Relaxed structures: Cu2CdGeSTe3

In Cu2CdGeSTe3, every Ge atom was replaced by Si, Ti or Pb. Each began in the structure of Cu2CdGeSTe3, and the atoms and the lattice relaxed within its symmetry.

Cu2CdGeSTe3 (Cm), relaxed in BEEF-vdW (VASP):
{"group": "Cm", "cell": {"a": 8.65, "b": 8.699, "c": 7.255, "beta": 125.55}, "sites": [["Cd", "2a", 0.025, 0.5, 0.5384], ["Cu", "4b", 0.0024, 0.2224, 0.9988], ["Ge", "2a", 0.4943, 0.5, 0.5332], ["S", "2a", 0.4029, 0.5, 0.781], ["Te", "2a", 0.3763, 0, 0.8094], ["Te", "4b", 0.3715, 0.2632, 0.2467]]}

Cu2CdGeSTe3 (Cm), relaxed in HISS (our DFT code):
{"group": "Cm", "cell": {"a": 8.449, "b": 8.533, "c": 7.11, "beta": 125.35}, "sites": [["Cd", "2a", 0.0274, 0.5, 0.5386], ["Cu", "4b", 0.0007, 0.2232, 0.9988], ["Ge", "2a", 0.4959, 0.5, 0.5323], ["S", "2a", 0.4027, 0.5, 0.7734], ["Te", "2a", 0.3719, 0, 0.8029], ["Te", "4b", 0.3735, 0.265, 0.2541]]}

Cu2CdGeSTe3 (Cm), relaxed in LDA (SIESTA):
{"group": "Cm", "cell": {"a": 8.357, "b": 8.39, "c": 7.016, "beta": 125.54}, "sites": [["Cd", "2a", 0.0321, 0.5, 0.546], ["Cu", "4b", 0.0012, 0.2229, 0.9964], ["Ge", "2a", 0.4903, 0.5, 0.5297], ["S", "2a", 0.4022, 0.5, 0.7892], ["Te", "2a", 0.3793, 0, 0.8099], ["Te", "4b", 0.3699, 0.2572, 0.2428]]}

Cu2CdSiSTe3 (Cm), relaxed in r2SCAN (our DFT code):
{"group": "Cm", "cell": {"a": 8.431, "b": 8.479, "c": 7.026, "beta": 125.56}, "sites": [["Cd", "2a", 0.0278, 0.5, 0.5373], ["Cu", "4b", 0.001, 0.2245, 0.9982], ["S", "2a", 0.409, 0.5, 0.7755], ["Si", "2a", 0.495, 0.5, 0.5365], ["Te", "2a", 0.367, 0, 0.8004], ["Te", "4b", 0.3726, 0.2699, 0.2535]]}

Cu2CdSiSTe3 (Cm), relaxed in PBEsol (our DFT code):
{"group": "Cm", "cell": {"a": 8.351, "b": 8.398, "c": 6.967, "beta": 125.5}, "sites": [["Cd", "2a", 0.0272, 0.5, 0.5381], ["Cu", "4b", 0.0019, 0.2239, 0.9974], ["S", "2a", 0.4073, 0.5, 0.7786], ["Si", "2a", 0.494, 0.5, 0.5361], ["Te", "2a", 0.3695, 0, 0.8043], ["Te", "4b", 0.3722, 0.2684, 0.2506]]}

Cu2CdSiSTe3 (Cm), relaxed in BEEF-vdW (VASP):
{"group": "Cm", "cell": {"a": 8.585, "b": 8.643, "c": 7.136, "beta": 125.67}, "sites": [["Cd", "2a", 0.0209, 0.5, 0.5335], ["Cu", "4b", 0.0034, 0.2232, 0.9985], ["S", "2a", 0.4075, 0.5, 0.7711], ["Si", "2a", 0.4955, 0.5, 0.5384], ["Te", "2a", 0.3657, 0, 0.8035], ["Te", "4b", 0.3749, 0.2723, 0.2548]]}

Cu2CdSiSTe3 (Cm), relaxed in LDA (SIESTA):
{"group": "Cm", "cell": {"a": 8.285, "b": 8.336, "c": 6.907, "beta": 125.45}, "sites": [["Cd", "2a", 0.0324, 0.5, 0.5435], ["Cu", "4b", 0.4999, 0.2776, 0.9955], ["S", "2a", 0.4073, 0.5, 0.7796], ["Si", "2a", 0.4931, 0.5, 0.5338], ["Te", "2a", 0.3709, 0, 0.8043], ["Te", "4b", 0.3713, 0.2653, 0.2505]]}

Cu2CdTiSTe3 (Cm), relaxed in PBEsol (our DFT code):
{"group": "Cm", "cell": {"a": 8.378, "b": 8.334, "c": 7.154, "beta": 125.02}, "sites": [["Cd", "2a", 0.031, 0.5, 0.5283], ["Cu", "4b", 0.498, 0.2726, 0.9969], ["S", "2a", 0.4034, 0.5, 0.7935], ["Te", "2a", 0.3799, 0, 0.7917], ["Te", "4b", 0.3686, 0.2695, 0.2478], ["Ti", "2a", 0.4988, 0.5, 0.5504]]}

Cu2CdTiSTe3 (Cm), relaxed in BEEF-vdW (VASP):
{"group": "Cm", "cell": {"a": 8.624, "b": 8.608, "c": 7.339, "beta": 125.29}, "sites": [["Cd", "2a", 0.0253, 0.5, 0.5284], ["Cu", "4b", 0.4992, 0.2749, 0.9976], ["S", "2a", 0.4031, 0.5, 0.7845], ["Te", "2a", 0.3765, 0, 0.7932], ["Te", "4b", 0.3718, 0.2709, 0.2521], ["Ti", "2a", 0.4993, 0.5, 0.5477]]}

Cu2CdTiSTe3 (Cm), relaxed in HSE06 (our DFT code):
{"group": "Cm", "cell": {"a": 8.529, "b": 8.507, "c": 7.234, "beta": 125.28}, "sites": [["Cd", "2a", 0.0263, 0.5, 0.5292], ["Cu", "4b", 0.4992, 0.2742, 0.9982], ["S", "2a", 0.4003, 0.5, 0.7803], ["Te", "2a", 0.3763, 0, 0.7918], ["Te", "4b", 0.3723, 0.2698, 0.254], ["Ti", "2a", 0.0003, 0, 0.5475]]}

Cu2CdTiSTe3 (Cm), relaxed in LDA (SIESTA):
{"group": "Cm", "cell": {"a": 8.299, "b": 8.299, "c": 7.041, "beta": 124.97}, "sites": [["Cd", "2a", 0.0324, 0.5, 0.5296], ["Cu", "4b", 0.4978, 0.2746, 0.9953], ["S", "2a", 0.4008, 0.5, 0.792], ["Te", "2a", 0.3808, 0, 0.7935], ["Te", "4b", 0.3687, 0.2681, 0.2487], ["Ti", "2a", 0.4991, 0.5, 0.5501]]}

Cu2CdPbSTe3 (Cm), relaxed in PBEsol (our DFT code):
{"group": "Cm", "cell": {"a": 8.604, "b": 8.554, "c": 7.413, "beta": 125.31}, "sites": [["Cd", "2a", 0.4683, 0, 0.4571], ["Cu", "4b", 0.0001, 0.2245, 0.9986], ["Pb", "2a", 0.009, 0, 0.4709], ["S", "2a", 0.1079, 0, 0.1911], ["Te", "2a", 0.0936, 0.5, 0.1807], ["Te", "4b", 0.1375, 0.2612, 0.7748]]}

Cu2CdPbSTe3 (Cm), relaxed in BEEF-vdW (VASP):
{"group": "Cm", "cell": {"a": 8.864, "b": 8.845, "c": 7.611, "beta": 125.41}, "sites": [["Cd", "2a", 0.0297, 0.5, 0.5419], ["Cu", "4b", 0.4998, 0.2777, 0.0018], ["Pb", "2a", 0.493, 0.5, 0.5289], ["S", "2a", 0.3915, 0.5, 0.8044], ["Te", "2a", 0.406, 0, 0.8196], ["Te", "4b", 0.3632, 0.2402, 0.2274]]}

Cu2CdPbSTe3 (Cm), relaxed in r2SCAN+rVV10 (our DFT code):
{"group": "Cm", "cell": {"a": 8.635, "b": 8.607, "c": 7.43, "beta": 125.39}, "sites": [["Cd", "2a", 0.0318, 0.5, 0.5427], ["Cu", "4b", 0.4997, 0.2751, 0.0013], ["Pb", "2a", 0.4909, 0.5, 0.5286], ["S", "2a", 0.3933, 0.5, 0.807], ["Te", "2a", 0.4038, 0, 0.8168], ["Te", "4b", 0.3635, 0.2406, 0.2278]]}

Cu2CdPbSTe3 (Cm), relaxed in HISS (our DFT code):
{"group": "Cm", "cell": {"a": 8.64, "b": 8.702, "c": 7.377, "beta": 125.23}, "sites": [["Cd", "2a", 0.0312, 0.5, 0.543], ["Cu", "4b", 0.4983, 0.2776, 0.0007], ["Pb", "2a", 0.4959, 0.5, 0.5265], ["S", "2a", 0.3931, 0.5, 0.7908], ["Te", "2a", 0.3978, 0, 0.8154], ["Te", "4b", 0.3658, 0.245, 0.2381]]}

Cu2CdPbSTe3 (Cm), relaxed in HSE06 (our DFT code):
{"group": "Cm", "cell": {"a": 8.688, "b": 8.736, "c": 7.419, "beta": 125.27}, "sites": [["Cd", "2a", 0.0308, 0.5, 0.5431], ["Cu", "4b", 0.499, 0.2772, 0.0007], ["Pb", "2a", 0.4949, 0.5, 0.5267], ["S", "2a", 0.3929, 0.5, 0.7946], ["Te", "2a", 0.3996, 0, 0.8176], ["Te", "4b", 0.365, 0.2437, 0.2348]]}

Cu2CdPbSTe3 (Cm), relaxed in LDA (SIESTA):
{"group": "Cm", "cell": {"a": 8.544, "b": 8.499, "c": 7.343, "beta": 125.41}, "sites": [["Cd", "2a", 0.4649, 0, 0.4553], ["Cu", "4b", 0.0016, 0.2244, 0.0002], ["Pb", "2a", 0.0097, 0, 0.4715], ["S", "2a", 0.1081, 0, 0.1884], ["Te", "2a", 0.092, 0.5, 0.1819], ["Te", "4b", 0.138, 0.2635, 0.7747]]}

Cu2CdPbSTe3 (Cm), held on the lattice of Cu2CdGeSTe3, relaxed in r2SCAN (our DFT code):
{"group": "Cm", "cell": {"a": 8.487, "b": 8.518, "c": 7.127, "beta": 125.51}, "sites": [["Cd", "2a", 0.0347, 0.5, 0.5448], ["Cu", "4b", 0.0001, 0.2262, 0.9995], ["Pb", "2a", 0.4905, 0.5, 0.5267], ["S", "2a", 0.3944, 0.5, 0.8094], ["Te", "2a", 0.4025, 0, 0.8186], ["Te", "4b", 0.3619, 0.2398, 0.2273]]}

Cu2CdPbSTe3 (Cm), held on the lattice of Cu2CdGeSTe3, relaxed in PBEsol (our DFT code):
{"group": "Cm", "cell": {"a": 8.413, "b": 8.441, "c": 7.069, "beta": 125.5}, "sites": [["Cd", "2a", 0.0315, 0.5, 0.5461], ["Cu", "4b", 0.0033, 0.2255, 0.9988], ["Pb", "2a", 0.4865, 0.5, 0.5258], ["S", "2a", 0.391, 0.5, 0.8111], ["Te", "2a", 0.402, 0, 0.8222], ["Te", "4b", 0.3643, 0.238, 0.2252]]}

Cu2CdPbSTe3 (Cm), held on the lattice of Cu2CdGeSTe3, relaxed in BEEF-vdW (VASP):
{"group": "Cm", "cell": {"a": 8.649, "b": 8.701, "c": 7.257, "beta": 125.56}, "sites": [["Cd", "2a", 0.0305, 0.5, 0.5447], ["Cu", "4b", 0.0015, 0.2238, 0.9992], ["Pb", "2a", 0.4909, 0.5, 0.5263], ["S", "2a", 0.3912, 0.5, 0.806], ["Te", "2a", 0.404, 0, 0.8239], ["Te", "4b", 0.3633, 0.2394, 0.2269]]}

Cu2CdPbSTe3 (Cm), held on the lattice of Cu2CdGeSTe3, relaxed in HSE06 (our DFT code):
{"group": "Cm", "cell": {"a": 8.494, "b": 8.57, "c": 7.138, "beta": 125.41}, "sites": [["Cd", "2a", 0.0318, 0.5, 0.5456], ["Cu", "4b", 0.4997, 0.2763, 0.999], ["Pb", "2a", 0.494, 0.5, 0.5251], ["S", "2a", 0.3928, 0.5, 0.7975], ["Te", "2a", 0.4005, 0, 0.8218], ["Te", "4b", 0.3639, 0.2421, 0.2326]]}

Cu2CdPbSTe3 (Cm), held on the lattice of Cu2CdGeSTe3, relaxed in LDA (SIESTA):
{"group": "Cm", "cell": {"a": 8.356, "b": 8.391, "c": 7.017, "beta": 125.55}, "sites": [["Cd", "2a", 0.0331, 0.5, 0.5484], ["Cu", "4b", 0.0049, 0.2261, 0.9968], ["Pb", "2a", 0.4805, 0.5, 0.5245], ["S", "2a", 0.39, 0.5, 0.8167], ["Te", "2a", 0.399, 0, 0.8182], ["Te", "4b", 0.3669, 0.236, 0.2259]]}
